Crystal record: LaMnGa (P4/nmm)

This crystal was modelled from SmMnSi (P4/nmm) by replacing Si by Ga, then replacing Sm by La.

Structure relaxed by PBEsol in the program VASP. Also run on that structure: MVS (VASP). Relaxed separately: the machine-learned potential SevenNet-l3i5.

Computing times, on virtual CPUs of a shared Intel Xeon server
Method | k-points | One run
PBEsol (VASP) | 9×9×5 | not given
MVS (VASP) | 9×9×5 | not given
SevenNet-l3i5 | n/a | under 1 s on 1 CPU
PBEsol+DMFT (w2dynamics) | 10×10×6 | 5.2 min on 8 CPUs
One run is the wall time to compute the 6-atom cell from scratch, at fixed geometry with those k-points, plus any analysis of its bands, orbitals and charges, which differs between methods. DMFT's k-points and times are for primitive cells, which can have fewer atoms, and one run covers its bands and all the iterations of its loop.

The formation energy's elemental references include antiferromagnetic fcc Mn. MVS is the meta-GGA “made very simple”, a forerunner of SCAN. The density of states is a broadened average over interpolated bands, and can be 20% or more from the value at the Fermi level itself. The spins were started parallel, and another order may lie lower.

The crystal is tetragonal (P4/nmm). Its primitive cell in POSCAR format:
LaMnGa
1.0
4.2004 0 0
0 4.2004 0
0 0 7.1782
Ga Mn La
2 2 2
Direct
0.5 0 0.8088
0 0.5 0.1912
0 0 0
0.5 0.5 0
0.5 0 0.3232
0 0.5 0.6768

Property | PBEsol | SevenNet-l3i5 | MVS
Formation energy (eV/atom) | −0.230 | −0.227 | n/a
Spin moment per atom (μB) | 0.82 | n/a | 1.14
Volume per atom (Å³) | 21.11 | 22.77 | n/a
Bulk modulus (GPa) | n/a | 43 | n/a
Density of states within 0.4 eV of E_F (states/eV per atom) | 1.03 | n/a | 0.66

It has no band gap in PBEsol, and the states at the Fermi level are mainly Mn d. r2SCAN-L in the program VASP has no result, as it failed a test of convergence. Dynamical mean-field theory (PBEsol+DMFT in w2dynamics; U = 6 eV and J = 0.76 eV on Mn d; no 4f states) describes the paramagnet at 600 K. Such results depend on U and J. The paramagnet is a bad metal, in which d electrons of Mn scatter too strongly to form quasiparticles, so it has no mass enhancement. It has unscreened d moments of up to 3.0 μB.

At 0 K, SevenNet-l3i5 finds no imaginary vibration in a supercell of 24 atoms.